ZnSn4Se5 (I4)

ZnSn4Se5 was built from CdSn4Se5 (I4) by replacing Cd by Zn.

Method
The geometry is from PBEsol (our DFT code, 420 eV cutoff) under symmetry constraints. Values from the machine-learned potential PET-MAD-S 1.6 follow a separate relaxation.

Computing times, on virtual CPUs of a shared AMD EPYC server
Method | k-points | One run
PBEsol (our DFT code) | 6×6×6 | 1.9 min on 1 CPU
r2SCAN (VASP) | 6×6×6 | not given
PET-MAD-S 1.6 | n/a | under 1 s on 1 CPU
One run is the wall time to compute the 10-atom cell from scratch, at fixed geometry with those k-points, plus any analysis of its bands, orbitals and charges, which differs between methods.

A machine-learned potential finds that this structure, once disturbed, distorts and gains at least 15 meV per atom.

Structure
The crystal is tetragonal (I4). Its primitive cell in POSCAR format:
ZnSn4Se5
1.0
-4.5903 4.5903 2.9867
4.5903 -4.5903 2.9867
4.5903 4.5903 -2.9867
Se Zn Sn
5 1 4
Direct
0.447 0.447 0
0.0559 0.2313 0.3675
0.6884 0.0559 0.8246
0.8637 0.6884 0.6325
0.2313 0.8637 0.1754
0.0299 0.0299 0
0.5798 0.778 0.3988
0.181 0.5798 0.8018
0.3792 0.181 0.6012
0.778 0.3792 0.1982

Zn has 5 Se at 2.49 to 2.68 Å; Sn has 6 Se at 2.86 to 3.17 Å.

Properties
Formation energy (eV/atom): PBEsol gives −0.418, PET-MAD-S 1.6 gives −0.432
Volume per atom (Å³): PBEsol gives 25.17, PET-MAD-S 1.6 gives 26.45

It has no band gap in PBEsol.

Stability
At 0 K, PBEsol finds it unstable against strain.